Relaxed structures: CoGe

Hydrostatic pressure was applied to CoGe. The atoms and the lattice relaxed at each pressure.

CoGe (P213), relaxed in RPBE (VASP):
{"group": "P2_13", "cell": {"a": 4.674}, "sites": [["Co", "4a", 0.1349, 0.1349, 0.1349], ["Ge", "4a", 0.1607, 0.3393, 0.6607]]}

CoGe (P213), at 5 GPa, relaxed in PBE (Quantum ESPRESSO):
{"group": "P2_13", "cell": {"a": 4.585}, "sites": [["Co", "4a", 0.1387, 0.1387, 0.1387], ["Ge", "4a", 0.1596, 0.3404, 0.6596]]}

CoGe (P213), at 5 GPa, relaxed in r2SCAN (GPAW):
{"group": "P2_13", "cell": {"a": 4.542}, "sites": [["Co", "4a", 0.1394, 0.1394, 0.1394], ["Ge", "4a", 0.1595, 0.3405, 0.6595]]}

CoGe (P213), at 5 GPa, relaxed in LDA (CP2K):
{"group": "P2_13", "cell": {"a": 4.487}, "sites": [["Co", "4a", 0.1392, 0.1392, 0.1392], ["Ge", "4a", 0.1601, 0.3399, 0.6601]]}

CoGe (P213), at 10 GPa, relaxed in PBE (Quantum ESPRESSO):
{"group": "P2_13", "cell": {"a": 4.547}, "sites": [["Co", "4a", 0.1404, 0.1404, 0.1404], ["Ge", "4a", 0.1592, 0.3408, 0.6592]]}

CoGe (P213), at 10 GPa, relaxed in r2SCAN (GPAW):
{"group": "P2_13", "cell": {"a": 4.509}, "sites": [["Co", "4a", 0.1409, 0.1409, 0.1409], ["Ge", "4a", 0.159, 0.341, 0.659]]}

CoGe (P213), at 10 GPa, relaxed in LDA (CP2K):
{"group": "P2_13", "cell": {"a": 4.455}, "sites": [["Co", "4a", 0.1406, 0.1406, 0.1406], ["Ge", "4a", 0.1596, 0.3404, 0.6596]]}

CoGe (P213), at 15 GPa, relaxed in PBE (Quantum ESPRESSO):
{"group": "P2_13", "cell": {"a": 4.514}, "sites": [["Co", "4a", 0.1416, 0.1416, 0.1416], ["Ge", "4a", 0.1588, 0.3412, 0.6588]]}

CoGe (P213), at 15 GPa, relaxed in r2SCAN (GPAW):
{"group": "P2_13", "cell": {"a": 4.479}, "sites": [["Co", "4a", 0.1421, 0.1421, 0.1421], ["Ge", "4a", 0.1587, 0.3413, 0.6587]]}

CoGe (P213), at 15 GPa, relaxed in LDA (CP2K):
{"group": "P2_13", "cell": {"a": 4.426}, "sites": [["Co", "4a", 0.1418, 0.1418, 0.1418], ["Ge", "4a", 0.1592, 0.3408, 0.6592]]}

CoGe (P213), at 20 GPa, relaxed in PBE (Quantum ESPRESSO):
{"group": "P2_13", "cell": {"a": 4.483}, "sites": [["Co", "4a", 0.1426, 0.1426, 0.1426], ["Ge", "4a", 0.1585, 0.3415, 0.6585]]}

CoGe (P213), at 20 GPa, relaxed in RPBE (VASP):
{"group": "P2_13", "cell": {"a": 4.516}, "sites": [["Co", "4a", 0.1425, 0.1425, 0.1425], ["Ge", "4a", 0.1585, 0.3415, 0.6585]]}

CoGe (P213), at 20 GPa, relaxed in r2SCAN (GPAW):
{"group": "P2_13", "cell": {"a": 4.452}, "sites": [["Co", "4a", 0.1429, 0.1429, 0.1429], ["Ge", "4a", 0.1584, 0.3416, 0.6584]]}

CoGe (P213), at 20 GPa, relaxed in LDA (CP2K):
{"group": "P2_13", "cell": {"a": 4.399}, "sites": [["Co", "4a", 0.1426, 0.1426, 0.1426], ["Ge", "4a", 0.1588, 0.3412, 0.6588]]}
